Relaxed structures: Zr6WPt

Hydrostatic pressure was applied to Zr6WPt. The atoms and the lattice relaxed at each pressure.

Zr6WPt (I4/mmm), relaxed in optPBE-vdW (VASP):
{"group": "I4/mmm", "cell": {"a": 4.733, "c": 14.949}, "sites": [["Pt", "2b", 0, 0, 0.5], ["W", "2a", 0, 0, 0], ["Zr", "4e", 0, 0, 0.2439], ["Zr", "8g", 0, 0.5, 0.1113]]}

Zr6WPt (I4/mmm), relaxed in AM05 (VASP):
{"group": "I4/mmm", "cell": {"a": 4.662, "c": 14.692}, "sites": [["Pt", "2b", 0, 0, 0.5], ["W", "2a", 0, 0, 0], ["Zr", "4e", 0, 0, 0.2443], ["Zr", "8g", 0, 0.5, 0.1114]]}

Zr6WPt (I4/mmm), relaxed in vdW-DF-cx (SIESTA):
{"group": "I4/mmm", "cell": {"a": 4.684, "c": 14.69}, "sites": [["Pt", "2b", 0, 0, 0.5], ["W", "2a", 0, 0, 0], ["Zr", "4e", 0, 0, 0.2447], ["Zr", "8g", 0, 0.5, 0.1119]]}

Zr6WPt (I4/mmm), at 1.5 GPa, relaxed in r2SCAN (our DFT code):
{"group": "I4/mmm", "cell": {"a": 4.697, "c": 14.855}, "sites": [["Pt", "2b", 0, 0, 0.5], ["W", "2a", 0, 0, 0], ["Zr", "4e", 0, 0, 0.2431], ["Zr", "8g", 0, 0.5, 0.111]]}

Zr6WPt (I4/mmm), at 1.5 GPa, relaxed in PBEsol (our DFT code):
{"group": "I4/mmm", "cell": {"a": 4.651, "c": 14.608}, "sites": [["Pt", "2b", 0, 0, 0.5], ["W", "2a", 0, 0, 0], ["Zr", "4e", 0, 0, 0.2445], ["Zr", "8g", 0, 0.5, 0.112]]}

Zr6WPt (I4/mmm), at 1.5 GPa, relaxed in optPBE-vdW (VASP):
{"group": "I4/mmm", "cell": {"a": 4.716, "c": 14.863}, "sites": [["Pt", "2b", 0, 0, 0.5], ["W", "2a", 0, 0, 0], ["Zr", "4e", 0, 0, 0.2441], ["Zr", "8g", 0, 0.5, 0.1117]]}

Zr6WPt (I4/mmm), at 1.5 GPa, relaxed in r2SCAN+SOC (our DFT code):
{"group": "I4/mmm", "cell": {"a": 4.697, "c": 14.836}, "sites": [["Pt", "2b", 0, 0, 0.5], ["W", "2a", 0, 0, 0], ["Zr", "4e", 0, 0, 0.2433], ["Zr", "8g", 0, 0.5, 0.111]]}

Zr6WPt (I4/mmm), at 1.5 GPa, relaxed in HSE06 (our DFT code):
{"group": "I4/mmm", "cell": {"a": 4.669, "c": 14.973}, "sites": [["Pt", "2b", 0, 0, 0.5], ["W", "2a", 0, 0, 0], ["Zr", "4e", 0, 0, 0.243], ["Zr", "8g", 0, 0.5, 0.1103]]}

Zr6WPt (I4/mmm), at 3 GPa, relaxed in r2SCAN (our DFT code):
{"group": "I4/mmm", "cell": {"a": 4.682, "c": 14.772}, "sites": [["Pt", "2b", 0, 0, 0.5], ["W", "2a", 0, 0, 0], ["Zr", "4e", 0, 0, 0.2432], ["Zr", "8g", 0, 0.5, 0.1114]]}

Zr6WPt (I4/mmm), at 3 GPa, relaxed in PBEsol (our DFT code):
{"group": "I4/mmm", "cell": {"a": 4.637, "c": 14.53}, "sites": [["Pt", "2b", 0, 0, 0.5], ["W", "2a", 0, 0, 0], ["Zr", "4e", 0, 0, 0.2446], ["Zr", "8g", 0, 0.5, 0.1124]]}

Zr6WPt (I4/mmm), at 3 GPa, relaxed in optPBE-vdW (VASP):
{"group": "I4/mmm", "cell": {"a": 4.701, "c": 14.78}, "sites": [["Pt", "2b", 0, 0, 0.5], ["W", "2a", 0, 0, 0], ["Zr", "4e", 0, 0, 0.2443], ["Zr", "8g", 0, 0.5, 0.1121]]}

Zr6WPt (I4/mmm), at 3 GPa, relaxed in r2SCAN+SOC (our DFT code):
{"group": "I4/mmm", "cell": {"a": 4.683, "c": 14.753}, "sites": [["Pt", "2b", 0, 0, 0.5], ["W", "2a", 0, 0, 0], ["Zr", "4e", 0, 0, 0.2435], ["Zr", "8g", 0, 0.5, 0.1114]]}

Zr6WPt (I4/mmm), at 3 GPa, relaxed in HSE06 (our DFT code):
{"group": "I4/mmm", "cell": {"a": 4.654, "c": 14.897}, "sites": [["Pt", "2b", 0, 0, 0.5], ["W", "2a", 0, 0, 0], ["Zr", "4e", 0, 0, 0.2431], ["Zr", "8g", 0, 0.5, 0.1107]]}

Zr6WPt (I4/mmm), at 4.5 GPa, relaxed in r2SCAN (our DFT code):
{"group": "I4/mmm", "cell": {"a": 4.667, "c": 14.695}, "sites": [["Pt", "2b", 0, 0, 0.5], ["W", "2a", 0, 0, 0], ["Zr", "4e", 0, 0, 0.2434], ["Zr", "8g", 0, 0.5, 0.1117]]}

Zr6WPt (I4/mmm), at 4.5 GPa, relaxed in PBEsol (our DFT code):
{"group": "I4/mmm", "cell": {"a": 4.623, "c": 14.457}, "sites": [["Pt", "2b", 0, 0, 0.5], ["W", "2a", 0, 0, 0], ["Zr", "4e", 0, 0, 0.2448], ["Zr", "8g", 0, 0.5, 0.1127]]}

Zr6WPt (I4/mmm), at 4.5 GPa, relaxed in optPBE-vdW (VASP):
{"group": "I4/mmm", "cell": {"a": 4.686, "c": 14.702}, "sites": [["Pt", "2b", 0, 0, 0.5], ["W", "2a", 0, 0, 0], ["Zr", "4e", 0, 0, 0.2445], ["Zr", "8g", 0, 0.5, 0.1124]]}

Zr6WPt (I4/mmm), at 4.5 GPa, relaxed in AM05 (VASP):
{"group": "I4/mmm", "cell": {"a": 4.619, "c": 14.459}, "sites": [["Pt", "2b", 0, 0, 0.5], ["W", "2a", 0, 0, 0], ["Zr", "4e", 0, 0, 0.2448], ["Zr", "8g", 0, 0.5, 0.1125]]}

Zr6WPt (I4/mmm), at 4.5 GPa, relaxed in r2SCAN+SOC (our DFT code):
{"group": "I4/mmm", "cell": {"a": 4.668, "c": 14.676}, "sites": [["Pt", "2b", 0, 0, 0.5], ["W", "2a", 0, 0, 0], ["Zr", "4e", 0, 0, 0.2436], ["Zr", "8g", 0, 0.5, 0.1117]]}

Zr6WPt (I4/mmm), at 4.5 GPa, relaxed in HSE06 (our DFT code):
{"group": "I4/mmm", "cell": {"a": 4.639, "c": 14.824}, "sites": [["Pt", "2b", 0, 0, 0.5], ["W", "2a", 0, 0, 0], ["Zr", "4e", 0, 0, 0.2431], ["Zr", "8g", 0, 0.5, 0.111]]}

Zr6WPt (I4/mmm), at 4.5 GPa, relaxed in vdW-DF-cx (SIESTA):
{"group": "I4/mmm", "cell": {"a": 4.641, "c": 14.462}, "sites": [["Pt", "2b", 0, 0, 0.5], ["W", "2a", 0, 0, 0], ["Zr", "4e", 0, 0, 0.2452], ["Zr", "8g", 0, 0.5, 0.1129]]}
